Crystal record: CsMgZnBO3Br2 (R3)

CsMgZnBO3Br2 was modelled from KZn2BO3Br2 (R32) by replacing 50% of the Zn by Mg in an ordered pattern, then replacing K by Cs.

Method
Our DFT code relaxed the cell in HSE06, with our DFT code's soft PAW datasets, plane waves to 420 eV, Gaussian smearing of 0.02 eV. A copy was also relaxed with r2SCAN (our DFT code) and LDA+U (VASP; U = 5 eV on Zn d).

Computing times, on virtual CPUs of a shared AMD EPYC server
Method | k-points | One run
HSE06 (our DFT code) | 6×6×6 | 60 s on 6 CPUs
r2SCAN (our DFT code) | 6×6×6 | 65 s on 1 CPU
LDA+U (VASP) | 6×6×6 | not given
r2SCAN (our DFT code, second run) | 6×6×6 | 49 s on 1 CPU
mBEEF (VASP) | 6×6×6 | not given
PBE0 (our DFT code) | 3×3×3 | 60 s on 1 CPU
One run is the wall time to compute the 9-atom cell from scratch, at fixed geometry with those k-points, plus any analysis of its bands, orbitals and charges, which differs between methods. Semilocal runs correct the energies, forces and stresses of PBE0 (our DFT code) for a coarse k-mesh, and a single run's time leaves them out.

The formation energy's elemental references include the Br2 molecule.

Structure
The crystal is trigonal (R3). Its primitive cell in fractional coordinates:
a, b, c = 5.008, 5.008, 10.912 Å; α, β, γ = 103.27°, 103.27°, 60°
B 0.4993 0.4993 0.498
O 0.2259 0.775 0.499
O 0.4981 0.2259 0.499
O 0.775 0.4981 0.499
Cs 0.0007 0.0007 0.002
Mg 0.1879 0.1879 0.5637
Zn 0.8109 0.8109 0.4328
Br 0.2679 0.2679 0.8036
Br 0.7343 0.7343 0.2029

Cs has 6 Br at 3.57 to 3.58 Å; Mg has 1 Br at 2.52 and 3 O at 1.95 Å; Zn has 1 Br at 2.42 and 3 O at 1.97 Å.

Properties
Property | Method and value
Band gap (eV) | HSE06 gives 5.50, r2SCAN gives 4.79, LDA+U gives 4.19
Formation energy (eV/atom) | HSE06 gives −2.157, r2SCAN gives −2.242
Volume per atom (Å³) | HSE06 gives 25.39, r2SCAN gives 25.23, LDA+U gives 23.44
Harmonic-mean electron mass (m_e) | r2SCAN gives 0.447, LDA+U gives 0.411

In HSE06 the gap is nearly direct.

Stability
At 0 K, HSE06 finds no imaginary vibration at the zone centre.